Relaxed structures: NbRuNiAl

One point defect at a time was put into NbRuNiAl: Al vacancy; Al-on-Ni antisite; Ru-on-Nb antisite. The perfect cell has 32 atoms. Its lattice was held, and the atoms relaxed.

NbRuNiAl (I-4m2), relaxed in r2SCAN+rVV10:
{"group": "I-4m2", "cell": {"a": 4.009, "c": 6.919}, "sites": [["Al", "2b", 0, 0, 0.5], ["Nb", "2a", 0, 0, 0], ["Ni", "2c", 0, 0.5, 0.25], ["Ru", "2d", 0, 0.5, 0.75]]}

A neutral Al vacancy in NbRuNiAl (I-4m2), 32-atom cell, relaxed in r2SCAN:
{"group": "I-4m2", "cell": {"a": 8.039, "c": 13.86}, "sites": [["Al", "2a", 0, 0, 0], ["Al", "4f", 0, 0.5, 0.504], ["Al", "8h", 0.2489, 0.2511, 0.25], ["Nb", "2c", 0, 0.5, 0.25], ["Nb", "2d", 0, 0.5, 0.75], ["Nb", "4e", 0, 0, 0.2396], ["Nb", "8g", 0.2306, 0.2306, 0.5], ["Ni", "8i", 0, 0.2475, 0.3685], ["Ni", "8i", 0, 0.2504, 0.8846], ["Ru", "8i", 0, 0.2457, 0.631], ["Ru", "8i", 0, 0.2555, 0.1197]]}

A neutral Al vacancy in NbRuNiAl (I-4m2), 32-atom cell, relaxed in PBEsol:
{"group": "I-4m2", "cell": {"a": 7.977, "c": 13.887}, "sites": [["Al", "2a", 0, 0, 0], ["Al", "4f", 0, 0.5, 0.5042], ["Al", "8h", 0.249, 0.251, 0.25], ["Nb", "2c", 0, 0.5, 0.25], ["Nb", "2d", 0, 0.5, 0.75], ["Nb", "4e", 0, 0, 0.2393], ["Nb", "8g", 0.2303, 0.2303, 0.5], ["Ni", "8i", 0, 0.247, 0.369], ["Ni", "8i", 0, 0.2505, 0.8844], ["Ru", "8i", 0, 0.2451, 0.6305], ["Ru", "8i", 0, 0.2558, 0.1198]]}

A neutral Al vacancy in NbRuNiAl (I-4m2), 32-atom cell, relaxed in r2SCAN+rVV10:
{"group": "I-4m2", "cell": {"a": 8.018, "c": 13.838}, "sites": [["Al", "2a", 0, 0, 0], ["Al", "4f", 0, 0.5, 0.504], ["Al", "8h", 0.2489, 0.2511, 0.25], ["Nb", "2c", 0, 0.5, 0.25], ["Nb", "2d", 0, 0.5, 0.75], ["Nb", "4e", 0, 0, 0.2395], ["Nb", "8g", 0.2304, 0.2304, 0.5], ["Ni", "8i", 0, 0.2474, 0.3686], ["Ni", "8i", 0, 0.2505, 0.8845], ["Ru", "8i", 0, 0.2455, 0.6309], ["Ru", "8i", 0, 0.2555, 0.1196]]}

A neutral Al-on-Ni antisite in NbRuNiAl (I-4m2), 32-atom cell, relaxed in r2SCAN:
{"group": "I-4m2", "cell": {"a": 8.039, "c": 13.86}, "sites": [["Al", "2a", 0, 0, 0], ["Al", "8i", 0, 0.248, 0.6269], ["Al", "8i", 0, 0.2539, 0.1279], ["Nb", "8i", 0, 0.2463, 0.3734], ["Nb", "8i", 0, 0.2576, 0.8756], ["Ni", "2b", 0, 0, 0.5], ["Ni", "4f", 0, 0.5, 0.005], ["Ni", "8h", 0.2498, 0.2502, 0.25], ["Ru", "2c", 0, 0.5, 0.25], ["Ru", "2d", 0, 0.5, 0.75], ["Ru", "4e", 0, 0, 0.245], ["Ru", "8g", 0.2492, 0.2492, 0.5]]}

A neutral Al-on-Ni antisite in NbRuNiAl (I-4m2), 32-atom cell, relaxed in PBEsol:
{"group": "I-4m2", "cell": {"a": 7.977, "c": 13.887}, "sites": [["Al", "2a", 0, 0, 0], ["Al", "8i", 0, 0.2481, 0.6266], ["Al", "8i", 0, 0.2541, 0.1281], ["Nb", "8i", 0, 0.2464, 0.3735], ["Nb", "8i", 0, 0.2574, 0.8754], ["Ni", "2b", 0, 0, 0.5], ["Ni", "4f", 0, 0.5, 0.0045], ["Ni", "8h", 0.25, 0.25, 0.25], ["Ru", "2c", 0, 0.5, 0.25], ["Ru", "2d", 0, 0.5, 0.75], ["Ru", "4e", 0, 0, 0.2455], ["Ru", "8g", 0.2493, 0.2493, 0.5]]}

A neutral Al-on-Ni antisite in NbRuNiAl (I-4m2), 32-atom cell, relaxed in r2SCAN+rVV10:
{"group": "I-4m2", "cell": {"a": 8.018, "c": 13.838}, "sites": [["Al", "2a", 0, 0, 0], ["Al", "8i", 0, 0.248, 0.6268], ["Al", "8i", 0, 0.2539, 0.1278], ["Nb", "8i", 0, 0.2463, 0.3734], ["Nb", "8i", 0, 0.2576, 0.8756], ["Ni", "2b", 0, 0, 0.5], ["Ni", "4f", 0, 0.5, 0.005], ["Ni", "8h", 0.2498, 0.2502, 0.25], ["Ru", "2c", 0, 0.5, 0.25], ["Ru", "2d", 0, 0.5, 0.75], ["Ru", "4e", 0, 0, 0.2451], ["Ru", "8g", 0.2491, 0.2491, 0.5]]}

A neutral Ru-on-Nb antisite in NbRuNiAl (I-4m2), 32-atom cell, relaxed in r2SCAN:
{"group": "I-4m2", "cell": {"a": 8.039, "c": 13.86}, "sites": [["Al", "2c", 0, 0.5, 0.25], ["Al", "2d", 0, 0.5, 0.75], ["Al", "4e", 0, 0, 0.2532], ["Al", "8g", 0.2397, 0.2397, 0], ["Nb", "2b", 0, 0, 0.5], ["Nb", "4f", 0, 0.5, 0.0018], ["Nb", "8h", 0.2466, 0.2534, 0.75], ["Ni", "8i", 0, 0.2488, 0.131], ["Ni", "8i", 0, 0.2501, 0.6212], ["Ru", "2a", 0, 0, 0], ["Ru", "8i", 0, 0.2459, 0.8751], ["Ru", "8i", 0, 0.2479, 0.3759]]}

A neutral Ru-on-Nb antisite in NbRuNiAl (I-4m2), 32-atom cell, relaxed in PBEsol:
{"group": "I-4m2", "cell": {"a": 7.977, "c": 13.887}, "sites": [["Al", "2c", 0, 0.5, 0.25], ["Al", "2d", 0, 0.5, 0.75], ["Al", "4e", 0, 0, 0.2535], ["Al", "8g", 0.2399, 0.2399, 0], ["Nb", "2b", 0, 0, 0.5], ["Nb", "4f", 0, 0.5, 0.0014], ["Nb", "8h", 0.2469, 0.2531, 0.75], ["Ni", "8i", 0, 0.2484, 0.1298], ["Ni", "8i", 0, 0.25, 0.6212], ["Ru", "2a", 0, 0, 0], ["Ru", "8i", 0, 0.2455, 0.8749], ["Ru", "8i", 0, 0.2482, 0.3761]]}

A neutral Ru-on-Nb antisite in NbRuNiAl (I-4m2), 32-atom cell, relaxed in r2SCAN+rVV10:
{"group": "I-4m2", "cell": {"a": 8.018, "c": 13.838}, "sites": [["Al", "2c", 0, 0.5, 0.25], ["Al", "2d", 0, 0.5, 0.75], ["Al", "4e", 0, 0, 0.2532], ["Al", "8g", 0.2398, 0.2398, 0], ["Nb", "2b", 0, 0, 0.5], ["Nb", "4f", 0, 0.5, 0.0017], ["Nb", "8h", 0.2467, 0.2533, 0.75], ["Ni", "8i", 0, 0.2488, 0.1307], ["Ni", "8i", 0, 0.2501, 0.6212], ["Ru", "2a", 0, 0, 0], ["Ru", "8i", 0, 0.2459, 0.8751], ["Ru", "8i", 0, 0.2479, 0.3759]]}
